Relaxed structures: Ba3CaH8

One point defect at a time was put into Ba3CaH8: H vacancy; Ba vacancy; Ca-on-Ba antisite. The perfect cell has 48 atoms. Its lattice was held, and the atoms relaxed.

A neutral H vacancy in Ba3CaH8 (Pm-3m), 48-atom cell, relaxed in PBE (GPAW):
{"group": "R3m", "cell": {"a": 17.306, "c": 10.597}, "sites": [["Ba", "9b", 0.0885, 0.177, 0.1582], ["Ba", "9b", 0.168, 0.084, 0.837], ["Ba", "18c", 0.001, 0.2485, 0.4992], ["Ca", "3a", 0, 0, 0.5261], ["Ca", "9b", 0.0002, 0.5001, 0.4985], ["H", "3a", 0, 0, 0.747], ["H", "9b", 0.0009, 0.5004, 0.2674], ["H", "9b", 0.0697, 0.1394, 0.4099], ["H", "9b", 0.0901, 0.1801, 0.9098], ["H", "9b", 0.1543, 0.0772, 0.5861], ["H", "9b", 0.1682, 0.3363, 0.0658], ["H", "9b", 0.1688, 0.0844, 0.0952], ["H", "18c", 0.0087, 0.2549, 0.7546], ["H", "18c", 0.0854, 0.4112, 0.9095]]}

A neutral Ba vacancy in Ba3CaH8 (Pm-3m), 48-atom cell, relaxed in PBE (GPAW):
{"group": "I4/mmm", "cell": {"a": 12.237, "c": 12.237}, "sites": [["Ba", "2b", 0, 0, 0.5], ["Ba", "4c", 0, 0.5, 0], ["Ba", "16n", 0, 0.247, 0.2406], ["Ca", "8h", 0.244, 0.244, 0.5], ["H", "16m", 0.1298, 0.1298, 0.3799], ["H", "16m", 0.1554, 0.1554, 0.1251], ["H", "32o", 0.1258, 0.3659, 0.3822]]}

A neutral Ca-on-Ba antisite in Ba3CaH8 (Pm-3m), 48-atom cell, relaxed in PBE (GPAW):
{"group": "I4/mmm", "cell": {"a": 12.237, "c": 12.237}, "sites": [["Ba", "2b", 0, 0, 0.5], ["Ba", "4c", 0, 0.5, 0], ["Ba", "16n", 0, 0.2465, 0.2473], ["Ca", "2a", 0, 0, 0], ["Ca", "8h", 0.2475, 0.2475, 0], ["H", "16m", 0.1212, 0.1212, 0.1118], ["H", "16m", 0.1324, 0.1324, 0.3817], ["H", "32o", 0.1329, 0.3661, 0.1184]]}
